Relaxed structures: TaW2S6

In TaW2S6, every Ta atom was replaced by V, Nb or Re. Each began in the structure of TaW2S6, and the atoms and the lattice relaxed within its symmetry.

VW2S6 (Cm), relaxed in rev-vdW-DF2 (VASP):
{"group": "Cm", "cell": {"a": 12.129, "b": 3.173, "c": 9.474, "beta": 120.43}, "sites": [["S", "2a", 0.0555, 0.5, 0.8553], ["S", "2a", 0.1694, 0.5, 0.5871], ["S", "2a", 0.229, 0, 0.1933], ["S", "2a", 0.3298, 0, 0.9124], ["S", "2a", 0.3923, 0.5, 0.5312], ["S", "2a", 0.4966, 0.5, 0.2533], ["V", "2a", 0.3327, 0, 0.6638], ["W", "2a", 0.0014, 0, 0.0015], ["W", "2a", 0.168, 0.5, 0.3334]]}

NbW2S6 (Cm), relaxed in r2SCAN+D3(BJ) (VASP):
{"group": "Cm", "cell": {"a": 12.237, "b": 3.231, "c": 9.613, "beta": 120.15}, "sites": [["Nb", "2a", 0.3324, 0, 0.6632], ["S", "2a", 0.0606, 0.5, 0.8651], ["S", "2a", 0.1611, 0.5, 0.5785], ["S", "2a", 0.2255, 0, 0.1948], ["S", "2a", 0.3354, 0, 0.9221], ["S", "2a", 0.3904, 0.5, 0.5208], ["S", "2a", 0.4996, 0.5, 0.2512], ["W", "2a", 0.003, 0, 0.0038], ["W", "2a", 0.1668, 0.5, 0.3318]]}

NbW2S6 (Cm), relaxed in rev-vdW-DF2 (VASP):
{"group": "Cm", "cell": {"a": 12.207, "b": 3.229, "c": 9.607, "beta": 120.14}, "sites": [["Nb", "2a", 0.3325, 0, 0.6635], ["S", "2a", 0.0621, 0.5, 0.8646], ["S", "2a", 0.1596, 0.5, 0.5789], ["S", "2a", 0.2272, 0, 0.1946], ["S", "2a", 0.3335, 0, 0.9218], ["S", "2a", 0.3923, 0.5, 0.5212], ["S", "2a", 0.4979, 0.5, 0.2513], ["W", "2a", 0.0029, 0, 0.0035], ["W", "2a", 0.1668, 0.5, 0.3319]]}

ReW2S6 (Cm), relaxed in r2SCAN+D3(BJ) (VASP):
{"group": "Cm", "cell": {"a": 12.379, "b": 3.211, "c": 9.53, "beta": 121.67}, "sites": [["Re", "2a", 0.3344, 0, 0.6664], ["S", "2a", 0.0572, 0.5, 0.8601], ["S", "2a", 0.1684, 0.5, 0.5846], ["S", "2a", 0.2251, 0, 0.1943], ["S", "2a", 0.3323, 0, 0.9151], ["S", "2a", 0.3912, 0.5, 0.5301], ["S", "2a", 0.4991, 0.5, 0.2501], ["W", "2a", 0.0004, 0, 0.9991], ["W", "2a", 0.1668, 0.5, 0.3316]]}

ReW2S6 (Cm), relaxed in rev-vdW-DF2 (VASP):
{"group": "Cm", "cell": {"a": 12.488, "b": 3.16, "c": 9.53, "beta": 122.01}, "sites": [["Re", "2a", 0.3344, 0, 0.6666], ["S", "2a", 0.0586, 0.5, 0.859], ["S", "2a", 0.1651, 0.5, 0.5851], ["S", "2a", 0.2267, 0, 0.1933], ["S", "2a", 0.3306, 0, 0.916], ["S", "2a", 0.3938, 0.5, 0.5279], ["S", "2a", 0.4977, 0.5, 0.2514], ["W", "2a", 0.0007, 0, 0.9999], ["W", "2a", 0.1672, 0.5, 0.3323]]}

VW2S6 (Cm), held on the lattice of TaW2S6, relaxed in r2SCAN+D3(BJ) (VASP):
{"group": "Cm", "cell": {"a": 12.273, "b": 3.23, "c": 9.616, "beta": 120.29}, "sites": [["S", "2a", 0.1116, 0, 0.4689], ["S", "2a", 0.1661, 0.5, 0.0877], ["S", "2a", 0.2747, 0.5, 0.8052], ["S", "2a", 0.3277, 0, 0.4147], ["S", "2a", 0.4475, 0, 0.1427], ["S", "2a", 0.4996, 0.5, 0.7478], ["V", "2a", 0.1676, 0.5, 0.337], ["W", "2a", 0.3322, 0, 0.6667], ["W", "2a", 0.4982, 0.5, 0.998]]}

VW2S6 (Cm), held on the lattice of TaW2S6, relaxed in rev-vdW-DF2 (VASP):
{"group": "Cm", "cell": {"a": 12.247, "b": 3.228, "c": 9.612, "beta": 120.27}, "sites": [["S", "2a", 0.0538, 0.5, 0.8568], ["S", "2a", 0.1711, 0.5, 0.5857], ["S", "2a", 0.2268, 0, 0.1944], ["S", "2a", 0.3322, 0, 0.9122], ["S", "2a", 0.39, 0.5, 0.5313], ["S", "2a", 0.4989, 0.5, 0.2523], ["V", "2a", 0.3326, 0, 0.6636], ["W", "2a", 0.0015, 0, 0.0016], ["W", "2a", 0.1679, 0.5, 0.3334]]}
